Crystal record: K3TaNb2O9 (Cmmm)

The starting structure is that of KNbO3 (Pm-3m), with 1/3 of the Nb replaced by Ta in one ordered arrangement.

PBEsol: plane-wave DFT (VASP), gave the structure
HSE06@PBE: hybrid DFT (GPAW), at the PBEsol geometry
MACE-MPA-0: machine-learned potential, relaxed for itself

Computing times, on virtual CPUs of a shared server
Method | k-points | One run
PBEsol (VASP) | 5×5×6 | not given
HSE06@PBE (GPAW) | 3×3×3 | 6.6 min on 6 CPUs
MACE-MPA-0 | n/a | under 1 s on 1 CPU
One run is the wall time to compute the 15-atom cell from scratch, at fixed geometry with those k-points, plus any analysis of its bands, orbitals and charges, which differs between methods.

A machine-learned potential finds that this structure, once disturbed, distorts and gains at least 6 meV per atom.

The crystal is orthorhombic, Cmmm (No. 65), with a = 5.639 Å, b = 16.918 Å, c = 3.987 Å. Its sites are O 4f (1/4, 1/4, 1/2), 4i (0, 0.3332, 0), 8q (0.250, 0.0834, 1/2), 2a (0, 0, 0); K 4i (0, 0.1672, 0), 2b (0, 1/2, 0); Nb 4j (0, 1/3, 1/2); Ta 2d (0, 0, 1/2). Ta has 6 O at 1.99 to 2.00 Å; Nb has 6 O at 1.99 Å.

Method | Band gap (eV) | Formation energy (eV/atom) | Volume per atom (Å³) | Harmonic-mean electron mass (m_e)
PBEsol | 1.67 | −2.681 | 12.68 | 0.385
HSE06@PBE | 3.58 | n/a | n/a | n/a
MACE-MPA-0 | n/a | −2.666 | 13.26 | n/a

In PBEsol the gap is indirect; the valence edge is mainly O p; the conduction edge is mainly Nb d and Ta d.

At 0 K, MACE-MPA-0 finds it unstable, with imaginary vibration at the zone centre (down to 192i cm⁻¹).